Relaxed structures: MnIn2SnO6

One point defect at a time was put into MnIn2SnO6: Sn-on-In antisite; F interstitial. The perfect cell has 30 atoms. Its lattice was held, and the atoms relaxed.

A neutral Sn-on-In antisite in MnIn2SnO6 (R-3), 30-atom cell, spin-polarized, not the ground state, relaxed in r2SCAN:
30
Lattice="2.7482 4.76 0 2.7482 -4.76 0 0 0 -14.846" pbc="T T T"
Mn 0 0 -14.745
O 3.462 -3.223 -13.455
O 0.974 -1.387 -13.455
O 3.809 -0.15 -13.455
In 2.748 1.587 -12.879
Sn 2.748 -1.587 -12.367
In 0 0 -11.761
O 2.044 0.054 -11.284
O 4.427 1.743 -11.284
O 1.773 2.963 -11.284
Mn 2.748 1.587 -9.885
O 3.725 0.207 -8.506
O 1.065 1.43 -8.506
O 3.454 3.122 -8.506
In 2.748 -1.587 -7.996
Sn 0 0 -7.414
In 2.748 1.587 -6.903
O 2.034 -3.114 -6.341
O 4.428 -1.441 -6.341
O 1.782 -0.205 -6.341
Mn 2.748 -1.587 -5.002
O 3.671 -3.021 -3.566
O 1.044 -1.668 -3.566
O 3.529 -0.07 -3.566
Sn 0 0 -2.942
Sn 2.748 1.587 -2.533
In 2.748 -1.587 -1.868
O 1.628 0.161 -1.454
O 4.543 1.329 -1.454
O 2.073 3.27 -1.454

A neutral Sn-on-In antisite in MnIn2SnO6 (R-3), 30-atom cell, spin-polarized, not the ground state, relaxed in PBEsol:
30
Lattice="2.7503 4.7636 0 2.7503 -4.7636 0 0 0 -14.5806" pbc="T T T"
Mn 0 0 -14.485
O 3.463 -3.233 -13.243
O 0.969 -1.383 -13.243
O 3.819 -0.148 -13.243
In 2.75 1.588 -12.676
Sn 2.75 -1.588 -12.145
In 0 0 -11.526
O 2.048 0.065 -11.056
O 4.421 1.741 -11.056
O 1.783 2.958 -11.056
Mn 2.75 1.588 -9.707
O 3.721 0.215 -8.376
O 1.076 1.434 -8.376
O 3.454 3.115 -8.376
In 2.75 -1.588 -7.877
Sn 0 0 -7.278
In 2.75 1.588 -6.749
O 2.039 -3.106 -6.197
O 4.421 -1.445 -6.197
O 1.791 -0.212 -6.197
Mn 2.75 -1.588 -4.908
O 3.668 -3.007 -3.535
O 1.063 -1.673 -3.535
O 3.52 -0.084 -3.535
Sn 0 0 -2.923
Sn 2.75 1.588 -2.486
In 2.75 -1.588 -1.815
O 1.622 0.154 -1.401
O 4.556 1.328 -1.401
O 2.072 3.282 -1.401

A neutral F interstitial in MnIn2SnO6 (R-3), 30-atom cell, spin-polarized, not the ground state, relaxed in r2SCAN (doubtful: the cells may differ in a second way, such as a distortion that only some of them made, so their differences needn't come from the stated change):
31
Lattice="2.7482 4.76 0 2.7482 -4.76 0 0 0 -14.846" pbc="T T T"
In 2.862 1.573 -14.167
O 3.62 -3.238 -13.274
O 1 -1.415 -13.289
O 3.902 -0.091 -13.224
Sn 2.82 -1.587 -12.334
In 0.076 0.016 -11.773
O 1.951 -2.911 -10.929
O 4.482 -1.701 -10.874
O 2.053 -0.136 -10.936
Mn 2.773 1.616 -10.046
In 2.743 -1.586 -9.153
O 3.564 0.434 -8.834
O 0.973 1.268 -8.626
O 3.41 3.072 -8.5
Sn 5.251 0.01 -7.594
O 3.789 -1.38 -7.141
In 2.462 1.628 -6.958
O 4.439 1.324 -6.184
O 1.285 -0.052 -6.052
Mn 2.616 -1.655 -5.396
F 2.13 2.8 -5.098
In 0.103 -0.073 -4.167
O 3.638 -0.095 -3.389
O 1.243 -1.727 -3.348
O 0.99 1.54 -3.17
Sn 2.886 1.536 -2.392
In 2.881 -1.637 -1.879
O 2.094 2.956 -0.991
O 2.119 0.151 -0.916
O 4.461 1.553 -0.93
Mn 0.149 -0.021 -0.161

A neutral F interstitial in MnIn2SnO6 (R-3), 30-atom cell, spin-polarized, not the ground state, relaxed in PBEsol (doubtful: the cells may differ in a second way, such as a distortion that only some of them made, so their differences needn't come from the stated change):
31
Lattice="2.7503 4.7636 0 2.7503 -4.7636 0 0 0 -14.5806" pbc="T T T"
In 2.858 1.585 -13.907
O 3.595 -3.252 -13.085
O 0.985 -1.374 -13.1
O 3.925 -0.088 -13.025
Sn 2.816 -1.579 -12.141
In 0.065 0.023 -11.531
O 1.927 -2.904 -10.742
O 4.481 -1.711 -10.687
O 2.054 -0.121 -10.745
Mn 2.763 1.614 -9.867
In 2.74 -1.602 -8.965
O 3.564 0.424 -8.666
O 0.981 1.257 -8.486
O 3.397 3.04 -8.346
Sn 5.261 -0.014 -7.447
O 3.764 -1.394 -6.963
In 2.482 1.593 -6.813
O 4.485 1.306 -6.011
O 1.325 -0.09 -5.938
Mn 2.618 -1.67 -5.25
F 2.187 2.764 -4.989
In 0.09 -0.048 -4.107
O 3.615 -0.107 -3.369
O 1.279 -1.706 -3.313
O 0.968 1.578 -3.127
Sn 2.886 1.557 -2.398
In 2.884 -1.618 -1.817
O 2.125 3.012 -0.979
O 2.081 0.178 -0.901
O 4.478 1.523 -0.916
Mn 0.142 -0.002 -0.132
